Crystal record: Mg5S2Se3 (Imm2)

Mg5S2Se3 was modelled from Zn5S2Se3 (Imm2; itself made from ZnSe by substitution) by replacing Zn by Mg.

How was it computed?
We optimised the atoms and lattice with plane-wave r2SCAN in our DFT code, keeping the symmetry. We then ran the hybrid HSE06 (VASP) on the result. For comparison we relaxed it with PBEsol (our DFT code).

Computing times, on virtual CPUs of a shared AMD EPYC server
Method | k-points | One run
r2SCAN (our DFT code) | 7×7×7 | 2.9 min on 1 CPU
PBEsol (our DFT code) | 7×7×7 | 2 min on 1 CPU
mBJ (VASP) | 7×7×7 | not given
TPSSh (VASP) | 4×4×4 | not given
HSE06 (VASP) | 4×4×4 | not given
One run is the wall time to compute the 10-atom cell from scratch, at fixed geometry with those k-points, plus any analysis of its bands, orbitals and charges, which differs between methods.

The formation energy's elemental references include the S8 molecule.

Where are the atoms?
The crystal is orthorhombic (Imm2). Its primitive cell in JSON:
{"lattice_angstrom": [[0.0, 4.1239, 0.0], [0.0, 0.0, -5.8276], [-10.3131, -2.0619, -2.9138]], "species": ["S", "S", "Mg", "Mg", "Mg", "Mg", "Mg", "Se", "Se", "Se"], "fractional": [[0.0982, 0.6506, 0.1964], [0.9018, 0.847, 0.8036], [0.0, 0.9899, 0.0], [0.5999, 0.4142, 0.1998], [0.1957, 0.7952, 0.3914], [0.8043, 0.1866, 0.6086], [0.4001, 0.614, 0.8002], [0.5, 0.2511, 0.0], [0.6996, 0.0512, 0.3992], [0.3004, 0.4503, 0.6008]]}

What does the calculation predict?
Method | Band gap (eV) | Formation energy (eV/atom) | Volume per atom (Å³) | Mean static permittivity
r2SCAN | 3.41 | −1.540 | 24.78 | n/a
HSE06 | 3.73 | n/a | n/a | n/a
PBEsol | 2.61 | −1.292 | 24.65 | 7.1

In r2SCAN the gap is nearly direct; the valence edge is mainly Se p; the conduction edge is mainly Mg s.

What is known of its stability?
At 0 K, r2SCAN finds no imaginary vibration at the zone centre.